Relaxed structures from a DFT study of interstitial Cr in HfO2 (P42/nmc)

They can include metastable forms and reference structures, such as a clean host or a free molecule. Learned potentials proposed many of the starting structures, and made any amorphous part.

A periodic cell (CrHf20O40, charge +1, net moment 1 μB), relaxed in DD-RSH-CAM:
61
Lattice="3.5764 7.1528 -5.2019 3.5764 7.1528 5.2019 7.1528 -3.5764 -5.2019" pbc="T T T"
O 9.833 2.727 -8.074
O 8.04 4.476 -7.58
Hf 9.881 4.474 -6.559
Hf 6.275 4.441 -6.49
O 6.237 2.648 -5.481
O 9.863 2.713 -5.481
O 6.264 6.221 -5.531
O 9.797 6.262 -5.468
O 13.491 9.823 -5.487
O 8.053 0.939 -5.006
O 4.483 4.409 -5.015
O 8.046 4.423 -5.008
O 11.585 8.085 -4.973
O 7.908 8.046 -4.816
Hf 7.988 -0.791 -3.951
Hf 4.411 6.142 -3.968
Hf 8.108 6.152 -3.952
Hf 8.11 9.95 -3.968
Hf 4.483 2.674 -3.873
Hf 8.048 2.681 -3.935
Hf 11.632 6.326 -3.882
Hf 11.626 9.834 -3.893
Cr 6.262 8.047 -3.529
O 6.253 6.077 -2.988
O 6.269 10.017 -2.987
O 6.266 -0.939 -2.855
O 2.67 2.6 -2.896
O 9.819 2.631 -2.878
O 6.279 2.733 -2.878
O 9.83 6.305 -2.856
O 9.841 9.789 -2.872
O 8.014 0.903 -2.379
O 4.419 4.434 -2.4
O 8.086 4.46 -2.38
O 11.634 8.04 -2.377
O 8.104 11.659 -2.401
O 4.52 0.925 -2.279
O 4.599 8.047 -2.272
O 7.923 8.048 -2.271
Hf 6.233 4.463 -1.385
Hf 9.793 8.04 -1.356
Hf 6.29 11.629 -1.385
Hf 2.684 0.894 -1.331
Hf 6.299 0.897 -1.305
Hf 2.669 4.495 -1.289
Hf 9.8 4.466 -1.304
Hf 6.261 8.047 -1.006
O 2.685 2.718 -0.327
O 6.185 2.693 -0.284
O 9.878 6.252 -0.266
O 6.295 6.189 -0.243
O 6.226 9.903 -0.242
O 8.087 4.43 0.228
O 4.462 4.53 0.187
O 8.038 8.023 0.33
O 4.482 8.07 0.329
O 1.04 0.893 0.386
Hf 8.043 6.191 1.318
Hf 4.462 6.266 1.329
O 6.276 6.342 2.305
O 4.425 8.017 2.923

A periodic cell (CrHf20O40), relaxed in DD-RSH-CAM:
61
Lattice="3.5764 7.1528 -5.2019 3.5764 7.1528 5.2019 7.1528 -3.5764 -5.2019" pbc="T T T"
O 9.838 2.712 -8.088
O 8.05 4.477 -7.585
Hf 9.889 4.485 -6.558
Hf 6.281 4.42 -6.504
O 6.261 6.201 -5.555
O 6.237 2.639 -5.495
O 9.86 2.726 -5.493
O 9.799 6.265 -5.477
O 13.487 9.83 -5.5
O 8.071 0.945 -5.012
O 4.495 4.412 -5.034
O 8.027 4.42 -5.013
O 11.569 8.086 -4.966
O 7.895 8.045 -4.804
Hf 8.049 -0.805 -3.965
Hf 4.454 6.17 -3.985
Hf 8.053 6.171 -3.964
Hf 8.064 9.927 -3.989
Hf 4.463 2.692 -3.882
Hf 8.049 2.684 -3.934
Hf 11.614 6.325 -3.881
Hf 11.624 9.836 -3.898
Cr 6.262 8.041 -3.4
O 6.246 6.02 -2.966
O 6.276 10.061 -2.958
O 6.293 -0.933 -2.866
O 2.657 2.58 -2.903
O 9.833 2.633 -2.899
O 6.265 2.727 -2.899
O 9.81 6.29 -2.865
O 9.831 9.798 -2.888
O 8.022 0.937 -2.374
O 4.406 4.405 -2.409
O 8.079 4.423 -2.374
O 11.624 8.036 -2.382
O 8.115 11.685 -2.411
O 4.521 0.914 -2.254
O 4.582 8.03 -2.243
O 7.94 8.041 -2.242
Hf 6.217 4.459 -1.394
Hf 9.785 8.032 -1.356
Hf 6.308 11.638 -1.392
Hf 2.686 0.895 -1.307
Hf 6.312 0.896 -1.31
Hf 2.665 4.524 -1.304
Hf 9.789 4.47 -1.31
Hf 6.261 8.05 -0.986
O 2.687 2.742 -0.349
O 6.186 2.689 -0.298
O 9.874 6.252 -0.274
O 6.294 6.174 -0.241
O 6.225 9.925 -0.236
O 8.099 4.433 0.235
O 4.449 4.532 0.169
O 1.051 0.899 0.398
O 8.053 8.025 0.352
O 4.467 8.072 0.351
Hf 8.066 6.196 1.322
Hf 4.484 6.254 1.321
O 6.29 6.353 2.296
O 4.427 8.015 2.949

A periodic cell (CrHf20O40, charge +4, net moment 4 μB), relaxed in DD-RSH-CAM:
61
Lattice="3.5764 7.1528 -5.2019 3.5764 7.1528 5.2019 7.1528 -3.5764 -5.2019" pbc="T T T"
O 9.787 2.69 -7.902
O 7.963 4.531 -7.602
Hf 9.633 4.518 -6.482
Hf 6.194 4.557 -6.483
O 6.009 6.528 -5.66
O 6.299 2.71 -5.406
O 9.804 2.755 -5.355
O 13.511 9.833 -5.357
O 9.865 6.268 -5.332
O 8.102 0.968 -4.98
O 4.553 4.444 -4.985
O 7.952 4.6 -5.002
O 11.654 8.102 -4.987
O 8.042 8.052 -4.872
Cr 6.159 8.048 -4.424
O 4.269 8.041 -4.342
Hf 4.609 2.636 -3.963
Hf 8.028 2.796 -3.962
Hf 11.675 6.316 -3.988
Hf 7.89 -0.707 -3.855
Hf 4.321 6.064 -3.817
Hf 8.284 6.268 -3.77
Hf 11.655 9.825 -3.837
Hf 8.244 9.886 -3.803
O 6.258 6.618 -3.126
O 6.256 9.477 -3.124
O 2.753 2.657 -3.013
O 6.213 -0.961 -2.751
O 6.342 2.692 -2.774
O 9.714 2.659 -2.763
O 9.977 6.241 -2.749
O 9.921 9.868 -2.734
O 4.604 0.894 -2.471
O 8.025 4.607 -2.386
O 11.688 8.014 -2.383
O 7.993 11.571 -2.387
O 8.066 0.736 -2.336
O 4.511 4.52 -2.348
O 8.209 8.035 -2.338
Hf 2.697 0.885 -1.871
O 4.447 8.012 -1.817
Hf 6.294 0.861 -1.284
Hf 6.27 4.355 -1.252
Hf 9.782 4.48 -1.274
Hf 9.946 8.059 -1.287
Hf 2.683 4.465 -1.242
Hf 6.43 8.027 -1.248
Hf 6.243 11.705 -1.247
O 2.404 2.421 -0.46
O 6.418 6.162 -0.407
O 6.302 9.881 -0.383
O 9.873 6.267 -0.179
O 6.218 2.649 -0.143
O 4.341 4.409 0.231
O 8.11 4.377 0.201
O 8.056 8.035 0.218
O 4.658 8.02 0.317
Hf 8.057 6.18 1.209
Hf 4.3 6.24 1.306
O 6.223 6.254 2.17
O 4.358 7.929 2.806

A periodic cell (CrHf20O40, charge +2, net moment 4 μB), relaxed in DD-RSH-CAM:
61
Lattice="3.5764 7.1528 -5.2019 3.5764 7.1528 5.2019 7.1528 -3.5764 -5.2019" pbc="T T T"
O 9.854 2.758 -8.068
O 8.03 4.461 -7.592
Hf 9.903 4.458 -6.562
Hf 6.276 4.416 -6.483
O 6.215 2.643 -5.458
O 9.888 2.707 -5.462
O 6.265 6.189 -5.521
O 9.784 6.255 -5.455
O 13.532 9.829 -5.469
O 8.025 0.963 -5.039
O 4.465 4.372 -5.043
O 8.075 4.383 -5.044
O 11.589 8.103 -4.987
O 4.703 8.045 -4.735
O 7.83 8.036 -4.736
Hf 7.975 -0.718 -3.965
Hf 4.405 6.056 -3.986
Hf 8.119 6.065 -3.975
Hf 8.118 10.025 -3.984
Hf 8.048 2.673 -3.915
Hf 11.625 6.36 -3.853
Hf 11.625 9.829 -3.875
Hf 4.492 2.67 -3.832
Cr 6.266 8.044 -3.507
O 6.257 5.948 -2.985
O 6.263 10.149 -2.989
O 6.292 -0.998 -2.85
O 2.663 2.565 -2.873
O 9.814 2.605 -2.851
O 6.286 2.756 -2.851
O 9.795 6.368 -2.854
O 9.822 9.757 -2.861
O 7.979 0.907 -2.407
O 4.391 4.421 -2.422
O 8.119 4.452 -2.414
O 11.641 8.052 -2.385
O 8.134 11.668 -2.423
O 4.542 0.926 -2.232
O 4.705 8.037 -2.179
O 7.812 8.076 -2.177
Hf 6.237 4.47 -1.397
Hf 9.768 8.044 -1.358
Hf 6.287 11.612 -1.396
Hf 2.683 0.89 -1.344
Hf 6.31 0.899 -1.278
Hf 2.669 4.503 -1.283
Hf 9.784 4.452 -1.281
Hf 6.259 8.044 -0.809
O 2.692 2.738 -0.316
O 6.148 2.679 -0.264
O 9.89 6.246 -0.252
O 6.321 6.161 -0.187
O 6.2 9.923 -0.183
O 8.082 4.402 0.211
O 4.484 4.556 0.16
O 8.04 8.009 0.396
O 4.481 8.074 0.397
Hf 8.047 6.145 1.342
Hf 4.453 6.257 1.364
O 6.281 6.384 2.323
O 4.401 8.029 2.97

A periodic cell (CrHf20O40, net moment 2 μB), relaxed in DD-RSH-CAM:
61
Lattice="3.5764 7.1528 -5.2019 3.5764 7.1528 5.2019 7.1528 -3.5764 -5.2019" pbc="T T T"
O 9.821 2.734 -8.058
O 8.034 4.486 -7.553
Hf 9.885 4.471 -6.566
Hf 6.286 4.445 -6.463
O 6.24 2.647 -5.476
O 9.86 2.717 -5.476
O 6.256 6.245 -5.512
O 9.813 6.239 -5.456
O 13.452 9.819 -5.463
O 8.076 0.939 -4.973
O 4.482 4.419 -5.006
O 8.023 4.423 -4.974
O 7.995 8.04 -4.902
O 11.577 8.066 -4.936
Hf 8.001 -0.801 -3.915
Hf 4.473 2.673 -3.889
Hf 8.049 2.682 -3.894
Hf 4.417 6.162 -3.944
Hf 8.098 6.164 -3.917
Hf 11.621 6.293 -3.897
Hf 11.624 9.836 -3.898
Hf 8.104 9.934 -3.945
Cr 6.261 8.046 -3.701
O 2.66 2.569 -2.903
O 9.838 2.594 -2.881
O 6.26 2.767 -2.881
O 6.25 5.988 -2.924
O 9.852 9.779 -2.856
O 6.272 10.099 -2.918
O 6.256 -0.947 -2.842
O 9.843 6.308 -2.841
O 4.385 4.409 -2.384
O 4.575 8.043 -2.35
O 11.642 8.027 -2.35
O 8.137 11.682 -2.384
O 4.529 0.929 -2.331
O 7.979 0.932 -2.336
O 8.121 4.429 -2.338
O 7.946 8.042 -2.349
Hf 2.685 0.893 -1.373
Hf 6.231 4.472 -1.387
Hf 9.788 8.046 -1.365
Hf 6.292 11.623 -1.387
Hf 6.257 0.895 -1.252
Hf 2.661 4.496 -1.259
Hf 9.842 4.47 -1.253
Hf 6.26 8.049 -1.09
O 2.693 2.694 -0.307
O 6.222 2.699 -0.262
O 6.291 6.205 -0.255
O 9.862 6.278 -0.253
O 6.23 9.892 -0.25
O 4.463 4.522 0.197
O 0.952 0.9 0.3
O 8.095 4.453 0.264
O 8.046 8.035 0.275
O 4.474 8.06 0.275
Hf 8.053 6.226 1.306
Hf 4.473 6.268 1.311
O 6.285 6.369 2.297
O 4.418 8.007 2.872

A periodic cell (CrHf20O40, charge +5, net moment 1 μB), relaxed in DD-RSH-CAM:
61
Lattice="3.5764 7.1528 -5.2019 3.5764 7.1528 5.2019 7.1528 -3.5764 -5.2019" pbc="T T T"
O 9.729 2.599 -7.859
O 8.049 4.544 -7.58
Hf 6.279 4.527 -6.465
Hf 9.799 4.502 -6.467
O 6.316 6.542 -5.719
O 6.284 2.673 -5.363
O 9.809 2.705 -5.355
O 9.798 6.332 -5.339
O 13.513 9.937 -5.265
O 8.114 0.876 -4.962
O 4.571 4.525 -4.958
O 7.972 4.509 -4.974
O 11.686 8.133 -5.003
O 7.912 8.079 -4.818
Cr 6.25 8.042 -4.467
Hf 4.619 2.644 -3.965
Hf 8.041 2.7 -3.972
Hf 11.625 6.342 -3.986
Hf 7.844 -0.79 -3.818
Hf 8.258 6.168 -3.809
Hf 11.619 9.834 -3.807
Hf 4.253 6.126 -3.725
Hf 8.256 9.966 -3.735
O 6.26 6.72 -3.241
O 6.255 9.364 -3.234
O 2.724 2.688 -3.073
O 6.177 -0.859 -2.754
O 6.383 2.666 -2.725
O 9.7 2.693 -2.72
O 9.922 6.21 -2.749
O 9.928 9.916 -2.663
O 4.601 0.981 -2.457
O 8.151 0.677 -2.356
O 4.52 4.533 -2.355
O 7.944 4.668 -2.374
O 11.615 7.97 -2.369
O 7.991 11.568 -2.362
O 4.359 8.008 -2.297
O 8.161 8.058 -2.315
Hf 2.684 0.896 -1.954
Hf 6.359 0.879 -1.369
Hf 9.731 4.479 -1.361
Hf 2.654 4.425 -1.255
Hf 6.256 8.044 -1.29
Hf 9.862 8.021 -1.258
Hf 6.219 4.316 -1.177
Hf 6.297 11.773 -1.172
O 2.598 2.405 -0.512
O 6.261 6.197 -0.465
O 6.303 9.891 -0.457
O 6.156 2.574 -0.069
O 9.875 6.186 -0.141
O 4.373 4.421 0.243
O 7.99 4.376 0.191
O 8.027 8.012 0.23
O 4.517 8.081 0.244
O 1.014 0.863 0.4
Hf 8.041 6.173 1.206
Hf 4.307 6.296 1.257
O 6.215 6.253 2.125
O 4.339 7.943 2.761

A periodic cell (CrHf20O40, charge +6), relaxed in DD-RSH-CAM:
61
Lattice="3.5764 7.1528 -5.2019 3.5764 7.1528 5.2019 7.1528 -3.5764 -5.2019" pbc="T T T"
O 9.722 2.596 -7.775
O 8.025 4.466 -7.687
Hf 6.212 4.458 -6.595
Hf 9.68 4.548 -6.53
O 6.315 6.713 -5.88
O 6.287 2.639 -5.377
O 9.892 6.268 -5.322
O 9.829 2.903 -5.249
O 7.846 4.637 -5.09
O 11.586 8.235 -5.088
O 13.445 9.883 -5.13
O 8.212 0.866 -5.007
O 4.656 4.581 -5.005
Cr 6.255 7.947 -4.859
O 8.018 8.036 -4.75
O 4.522 8.005 -4.604
Hf 11.648 6.502 -4.085
Hf 8.001 2.825 -4.049
Hf 4.647 2.725 -3.944
Hf 7.894 -0.797 -3.762
Hf 8.181 9.94 -3.816
Hf 11.597 9.864 -3.808
Hf 4.267 6.148 -3.691
Hf 8.346 6.198 -3.731
O 6.277 6.727 -3.433
O 6.286 9.312 -3.319
O 2.715 2.907 -2.994
O 6.137 -0.899 -2.766
O 6.367 2.616 -2.76
O 10.104 5.958 -2.751
O 9.517 2.619 -2.682
O 9.83 9.928 -2.675
O 7.932 4.613 -2.462
O 11.542 8.023 -2.462
O 4.499 0.966 -2.402
O 4.557 4.535 -2.383
O 7.886 11.559 -2.413
O 8.1 0.577 -2.304
O 8.229 7.832 -2.272
O 4.4 7.983 -2.024
Hf 6.283 0.884 -1.379
Hf 9.709 4.424 -1.294
Hf 2.661 4.5 -1.323
Hf 6.345 8.052 -1.319
Hf 6.259 4.33 -1.236
Hf 9.915 7.998 -1.218
Hf 6.218 11.805 -1.171
O 2.558 2.163 -0.622
O 6.34 6.194 -0.546
O 6.205 9.927 -0.426
O 6.098 2.636 -0.112
O 9.87 6.208 -0.132
O 8.002 4.368 0.124
O 4.183 4.392 0.194
O 7.952 8.073 0.29
O 4.975 8.059 0.93
Hf 8.04 6.159 1.139
Hf 4.17 6.16 1.417
O 6.213 6.042 2.11
Hf 6.082 8.05 2.747
O 4.303 7.32 3.264

A periodic cell (CrHf20O40, charge +4, net moment 2 μB), relaxed in HSE06:
61
Lattice="3.5764 7.1528 -5.2019 3.5764 7.1528 5.2019 7.1528 -3.5764 -5.2019" pbc="T T T"
O 9.786 2.687 -7.895
O 7.964 4.532 -7.611
Hf 9.639 4.521 -6.489
Hf 6.195 4.561 -6.482
O 6.008 6.523 -5.652
O 6.3 2.711 -5.406
O 9.808 2.756 -5.352
O 13.513 9.831 -5.354
O 9.869 6.267 -5.332
O 8.104 0.974 -4.984
O 4.554 4.443 -4.987
O 7.952 4.598 -5.005
O 11.653 8.104 -4.991
O 8.043 8.05 -4.886
Cr 6.159 8.048 -4.418
O 4.265 8.044 -4.348
Hf 4.609 2.638 -3.964
Hf 8.026 2.795 -3.958
Hf 11.673 6.319 -3.987
Hf 7.893 -0.701 -3.854
Hf 4.326 6.066 -3.815
Hf 8.28 6.271 -3.777
Hf 11.656 9.829 -3.838
Hf 8.239 9.879 -3.803
O 6.259 6.608 -3.12
O 6.255 9.485 -3.118
O 2.751 2.662 -3.008
O 6.211 -0.956 -2.75
O 6.34 2.691 -2.769
O 9.714 2.662 -2.757
O 9.978 6.24 -2.744
O 9.922 9.869 -2.729
O 4.601 0.894 -2.477
O 8.026 4.609 -2.386
O 11.687 8.013 -2.392
O 7.992 11.568 -2.39
O 8.067 0.743 -2.332
O 4.51 4.514 -2.347
O 8.212 8.033 -2.343
Hf 2.702 0.883 -1.86
O 4.445 8.013 -1.817
Hf 6.289 0.863 -1.288
Hf 9.786 4.478 -1.272
Hf 6.425 8.028 -1.261
Hf 9.947 8.059 -1.285
Hf 6.267 4.35 -1.249
Hf 2.681 4.462 -1.237
Hf 6.246 11.706 -1.246
O 2.4 2.425 -0.453
O 6.408 6.161 -0.405
O 6.302 9.881 -0.378
O 9.874 6.268 -0.181
O 6.22 2.647 -0.137
O 4.343 4.405 0.229
O 8.109 4.376 0.192
O 8.054 8.036 0.215
O 4.66 8.016 0.318
Hf 8.057 6.179 1.204
Hf 4.3 6.23 1.311
O 6.222 6.251 2.169
O 4.364 7.933 2.797

A periodic cell (CrHf20O40, charge +2, net moment 4 μB), relaxed in HSE06:
61
Lattice="3.5764 7.1528 -5.2019 3.5764 7.1528 5.2019 7.1528 -3.5764 -5.2019" pbc="T T T"
O 9.857 2.763 -8.063
O 8.032 4.461 -7.596
Hf 9.901 4.46 -6.557
Hf 6.279 4.416 -6.484
O 6.215 2.642 -5.455
O 9.888 2.708 -5.46
O 6.264 6.191 -5.521
O 9.782 6.259 -5.451
O 13.532 9.833 -5.459
O 8.027 0.963 -5.044
O 4.468 4.371 -5.046
O 8.073 4.383 -5.049
O 11.59 8.103 -4.991
O 4.7 8.045 -4.737
O 7.832 8.037 -4.738
Hf 7.981 -0.716 -3.963
Hf 4.413 6.056 -3.983
Hf 8.114 6.064 -3.975
Hf 8.112 10.027 -3.982
Hf 8.05 2.674 -3.919
Hf 11.62 6.357 -3.857
Hf 11.623 9.83 -3.875
Hf 4.493 2.664 -3.835
Cr 6.265 8.044 -3.508
O 6.258 5.945 -2.968
O 6.263 10.152 -2.971
O 2.661 2.564 -2.871
O 9.819 9.751 -2.856
O 6.295 -1.001 -2.846
O 9.813 2.605 -2.848
O 6.287 2.756 -2.849
O 9.793 6.371 -2.848
O 7.981 0.908 -2.406
O 4.39 4.418 -2.426
O 8.116 4.451 -2.412
O 11.642 8.051 -2.39
O 8.135 11.671 -2.425
O 4.54 0.925 -2.237
O 4.699 8.037 -2.191
O 7.817 8.074 -2.189
Hf 6.234 4.462 -1.39
Hf 9.77 8.044 -1.354
Hf 6.289 11.621 -1.39
Hf 2.685 0.889 -1.344
Hf 6.307 0.899 -1.276
Hf 2.669 4.504 -1.282
Hf 9.787 4.452 -1.282
Hf 6.257 8.044 -0.817
O 2.693 2.736 -0.316
O 6.148 2.675 -0.256
O 6.322 6.159 -0.187
O 9.892 6.243 -0.248
O 6.2 9.927 -0.183
O 8.083 4.404 0.205
O 4.482 4.559 0.156
O 8.046 8.007 0.386
O 4.474 8.076 0.389
Hf 8.048 6.147 1.34
Hf 4.451 6.262 1.36
O 6.281 6.385 2.325
O 4.404 8.029 2.966

A periodic cell (CrHf20O40, net moment 2 μB), relaxed in HSE06:
61
Lattice="3.5764 7.1528 -5.2019 3.5764 7.1528 5.2019 7.1528 -3.5764 -5.2019" pbc="T T T"
O 9.826 2.737 -8.056
O 8.032 4.484 -7.557
Hf 9.884 4.47 -6.569
Hf 6.285 4.44 -6.461
O 6.237 2.642 -5.471
O 9.863 2.721 -5.47
O 6.255 6.238 -5.515
O 9.817 6.236 -5.451
O 13.447 9.819 -5.46
O 8.075 0.941 -4.976
O 4.482 4.418 -5.01
O 8.025 4.423 -4.978
O 8.002 8.039 -4.908
O 11.577 8.065 -4.941
Hf 8.011 -0.803 -3.921
Hf 4.474 2.677 -3.887
Hf 8.048 2.682 -3.895
Hf 4.426 6.165 -3.948
Hf 8.088 6.166 -3.921
Hf 11.619 6.294 -3.891
Hf 11.626 9.835 -3.896
Hf 8.094 9.928 -3.949
Cr 6.262 8.046 -3.708
O 2.661 2.569 -2.899
O 9.837 2.595 -2.876
O 6.261 2.767 -2.875
O 6.25 5.989 -2.911
O 9.847 9.777 -2.854
O 6.271 10.098 -2.905
O 6.262 -0.947 -2.838
O 9.836 6.308 -2.838
O 4.383 4.413 -2.387
O 4.583 8.045 -2.354
O 7.938 8.041 -2.354
O 11.642 8.03 -2.353
O 8.139 11.677 -2.389
O 4.528 0.927 -2.337
O 7.978 0.931 -2.338
O 8.123 4.43 -2.339
Hf 2.684 0.894 -1.364
Hf 6.229 4.471 -1.385
Hf 9.79 8.045 -1.367
Hf 6.295 11.624 -1.384
Hf 2.659 4.499 -1.26
Hf 6.254 0.893 -1.25
Hf 9.845 4.473 -1.25
Hf 6.261 8.049 -1.1
O 2.694 2.702 -0.31
O 6.227 2.699 -0.258
O 6.291 6.211 -0.251
O 9.858 6.281 -0.248
O 6.229 9.885 -0.247
O 4.463 4.523 0.193
O 0.946 0.901 0.295
O 8.093 4.453 0.26
O 8.04 8.035 0.271
O 4.479 8.061 0.27
Hf 8.057 6.225 1.309
Hf 4.472 6.266 1.314
O 6.286 6.368 2.301
O 4.418 8.008 2.866

A periodic cell (CrHf20O40, charge +3, net moment 3 μB), relaxed in DD-RSH-CAM:
61
Lattice="3.5764 7.1528 -5.2019 3.5764 7.1528 5.2019 7.1528 -3.5764 -5.2019" pbc="T T T"
O 9.87 2.757 -8.075
O 8.038 4.438 -7.623
Hf 6.252 4.421 -6.522
Hf 9.896 4.463 -6.548
O 6.213 2.65 -5.459
O 9.885 2.71 -5.463
O 6.262 6.167 -5.539
O 9.775 6.293 -5.456
O 13.58 9.849 -5.489
O 8.009 0.971 -5.096
O 4.472 4.359 -5.06
O 8.087 4.387 -5.099
O 11.597 8.143 -5.035
O 4.829 8.047 -4.589
O 7.691 8.044 -4.588
Hf 7.967 -0.701 -4.012
Hf 8.049 2.68 -3.976
Hf 4.41 6.048 -4.016
Hf 8.127 6.062 -4.016
Hf 11.618 9.832 -3.853
Hf 4.512 2.683 -3.801
Hf 11.628 6.414 -3.848
Cr 6.26 8.045 -3.276
O 6.262 6.137 -3.031
O 6.257 9.953 -3.027
O 2.669 2.629 -2.857
O 9.794 9.758 -2.868
O 6.305 -0.991 -2.846
O 6.317 2.699 -2.841
O 9.781 2.667 -2.843
O 9.786 6.359 -2.848
O 8.057 0.865 -2.471
O 8.041 4.498 -2.473
O 4.46 4.456 -2.446
O 11.628 8.079 -2.417
O 8.061 11.638 -2.448
O 4.527 0.941 -2.139
O 4.743 8.021 -2.05
O 7.774 8.067 -2.048
Hf 6.363 0.899 -1.352
Hf 6.241 4.451 -1.356
Hf 9.733 4.462 -1.354
Hf 6.28 11.639 -1.354
Hf 2.684 0.893 -1.271
Hf 2.689 4.512 -1.324
Hf 9.77 8.049 -1.343
Hf 6.258 8.047 -0.639
O 6.101 2.665 -0.28
O 2.687 2.772 -0.331
O 9.894 6.22 -0.251
O 6.344 6.127 -0.158
O 6.179 9.963 -0.153
O 4.474 4.579 0.141
O 8.076 4.367 0.164
O 8.048 8.002 0.494
O 4.47 8.09 0.493
Hf 4.529 2.891 1.184
Hf 8.043 6.097 1.346
Hf 4.432 6.254 1.396
O 6.274 6.326 2.34
O 4.417 8.02 3.061
